Crystal record: La3Os4Fe4B6 (Fmm2)

This crystal was modelled from La3Ru4Fe4B6 (Fmm2; itself made from La3Ru8B6 by substitution) by replacing Ru by Os.

VASP relaxed the cell in PBEsol, with PBE PAW potentials (B, Fe, La, Os), a 520 eV cutoff, Gaussian smearing of 0.1 eV. A copy was also relaxed with the machine-learned potential SevenNet-0.

Computing times, on virtual CPUs of a shared server
Method | k-points | One run
PBEsol (VASP) | 6×6×6 | 6.7 min on 16 CPUs
SevenNet-0 | n/a | under 1 s on 1 CPU
One run is the wall time to compute the 17-atom cell from scratch, at fixed geometry with those k-points, plus any analysis of its bands, orbitals and charges, which differs between methods.

The density of states is a broadened average over interpolated bands, and can be 20% or more from the value at the Fermi level itself. The spins were started parallel, and another order may lie lower.

data_La3Os4Fe4B6
_symmetry_space_group_name_H-M 'Fmm2'
_symmetry_Int_Tables_number 42
_cell_length_a 5.304
_cell_length_b 9.822
_cell_length_c 16.882
_cell_angle_alpha 90
_cell_angle_beta 90
_cell_angle_gamma 90
loop_
_atom_site_label
_atom_site_fract_x
_atom_site_fract_y
_atom_site_fract_z
B1 0 0.3315 0.0044
B2 0 0.1614 0.3222
B3 0 0.331 0.1736
Fe1 0.25 0.25 0.2484
Fe2 0.25 0.25 0.0889
Os1 0.25 0.25 0.4122
Os2 0 0 0.4122
Os3 0 0 0.5899
La1 0 0 0.0014
La2 0 0 0.8122
La3 0 0 0.185

At 0 K, SevenNet-0 finds no imaginary vibration in a supercell of 68 atoms.

Property | PBEsol | SevenNet-0
Formation energy (eV/atom) | −0.315 | −0.403
Spin moment per atom (μB) | 0.16 | n/a
Volume per atom (Å³) | 12.93 | 13.32
Bulk modulus (GPa) | n/a | 200
Density of states within 0.4 eV of E_F (states/eV per atom) | 0.75 | n/a

It has no band gap in PBEsol, and the states at the Fermi level are mainly Fe d and Os d.